Computed properties of MnAg2Ga (Fm-3m)

MnAg2Ga was modelled from MnAu2Ga (Fm-3m) by replacing Au by Ag.

We optimised the atoms and lattice with plane-wave r2SCAN in our DFT code, keeping the symmetry. For comparison we relaxed it with the hybrid HSE06 (our DFT code) and PBEsol (our DFT code).

Computing times, on virtual CPUs of a shared Intel Xeon server
Method | k-points | One run
r2SCAN (our DFT code) | 9×9×9 | 54 s on 1 CPU
r2SCAN (VASP) | 9×9×9 | not given
PBEsol (our DFT code) | 9×9×9 | 28 s on 1 CPU
r2SCAN (our DFT code, second run) | 9×9×9 | 31 s on 1 CPU
HSE06 (our DFT code) | 7×7×7 | 58 s on 4 CPUs
HSE12s (our DFT code) | 7×7×7 | 63 s on 4 CPUs
PBEsol+DMFT (w2dynamics) | 16×16×16 | not given
One run is the wall time to compute the 4-atom cell from scratch, at fixed geometry with those k-points, plus any analysis of its bands, orbitals and charges, which differs between methods. DMFT's k-points and times are for primitive cells, which can have fewer atoms, and one run covers its bands and all the iterations of its loop.

A machine-learned potential finds that this structure, once disturbed, distorts and gains at least 21 meV per atom. r2SCAN tends to overstate a metal's moments. The formation energy's elemental references include antiferromagnetic fcc Mn. HSE06 tends to make a metal's bands too wide and its moments too large, so a GGA is often nearer to measurement. The density of states is a broadened average over interpolated bands, and can be 20% or more from the value at the Fermi level itself. Bulk MnAg2Ga was computed with parallel spins. At its relaxed geometry under PBEsol, the lower of two antiparallel starts ends about 45 meV per magnetic atom higher, and no other order was tried.

{"space_group": "Fm-3m (No. 225)", "abc_angstrom": [6.393, 6.393, 6.393], "angles": [90, 90, 90], "sites": [["Mn", "4a", 0, 0, 0], ["Ga", "4b", 0, 0, 0.5], ["Ag", "8c", 0.25, 0.25, 0.25]]}

Property | r2SCAN | HSE06 | PBEsol
Formation energy (eV/atom) | 0.007 | −0.063 | 0.127
Spin moment per atom (μB) | 1.05 | 1.11 | 0.97
Volume per atom (Å³) | 16.33 | 16.94 | 15.64
Bulk modulus (GPa) | n/a | 87 | n/a
Density of states at E_F (states/eV per atom) | 0.34 | 0.27 | 0.37

It has no band gap in r2SCAN. It has none in HSE06 or HSE12s either. VdW-DF2 in the program VASP disagrees on the volume per atom, giving 18.69 Å³. Dynamical mean-field theory (PBEsol+DMFT in w2dynamics; U = 6 eV and J = 0.76 eV on Mn d) describes the paramagnet at 600 K. Such results depend on U and J. The paramagnet is a metal whose carriers scatter strongly off the large moments of Mn, so no mass enhancement is given. It has unscreened d moments of up to 3.8 μB.

At 0 K, r2SCAN finds no imaginary vibration at the zone centre, though PBEsol finds almost no stiffness against one strain.